Computed properties of Ga6AlAsSb6 (Imm2)

The starting structure is that of GaSb (F-43m), with 1/7 of the Ga replaced by Al and 1/7 of the Sb replaced by As in one ordered arrangement.

Method
r2SCAN: meta-GGA DFT (our DFT code), gave the structure
HSE06: hybrid DFT (our DFT code), relaxed for itself
PBEsol: plane-wave DFT (our DFT code), relaxed for itself

Computing times, on virtual CPUs of a shared Intel Xeon server
Method | k-points | One run
r2SCAN (our DFT code) | 7×7×7 | 4.8 min on 4 CPUs
r2SCAN (VASP) | 7×7×7 | not given
PBEsol (our DFT code) | 7×7×7 | 4.6 min on 2 CPUs
r2SCAN+D3(BJ)-ATM (our DFT code) | 7×7×7 | 3.2 min on 2 CPUs
HSE06 (our DFT code) | 7×7×7 | 3.6 min on 16 CPUs
HISS (our DFT code) | 7×7×7 | 3 min on 16 CPUs
One run is the wall time to compute the 14-atom cell from scratch, at fixed geometry with those k-points, plus any analysis of its bands, orbitals and charges, which differs between methods.

Spin-orbit coupling is left out of the properties listed below, though the crystal holds Sb.

Structure
data_Ga6AlAsSb6
_symmetry_space_group_name_H-M 'Imm2'
_symmetry_Int_Tables_number 44
_cell_length_a 4.293
_cell_length_b 30.058
_cell_length_c 6.063
_cell_angle_alpha 90
_cell_angle_beta 90
_cell_angle_gamma 90
loop_
_atom_site_label
_atom_site_fract_x
_atom_site_fract_y
_atom_site_fract_z
Al1 0 0 0.9695
Ga1 0 0.2872 0.0043
Ga2 0 0.1421 0.0054
Ga3 0 0.4334 0.0051
As1 0 0.5 0.2477
Sb1 0 0.2146 0.2519
Sb2 0 0.3599 0.2513
Sb3 0 0.0689 0.2484

Properties
Band gap (eV): r2SCAN gives 0.58, HSE06 gives 0.87, PBEsol gives 0.15
Formation energy (eV/atom): r2SCAN gives −0.268, HSE06 gives −0.282, PBEsol gives −0.148
Volume per atom (Å³): r2SCAN gives 27.95, HSE06 gives 28.03, PBEsol gives 27.68
Harmonic-mean electron mass (m_e): r2SCAN gives 0.039, HSE06 gives 0.049

In r2SCAN the gap is direct; the valence edge is mainly Sb p; the conduction edge is mainly Ga s and Sb s. The hybrid HISS in our DFT code disagrees on the band gap, giving 1.33 eV. GAM in the program VASP disagrees on the volume per atom, giving 30.37 Å³.

Stability
At 0 K, the machine-learned potential PET-OMAD-S finds no imaginary vibration in a supercell of 56 atoms.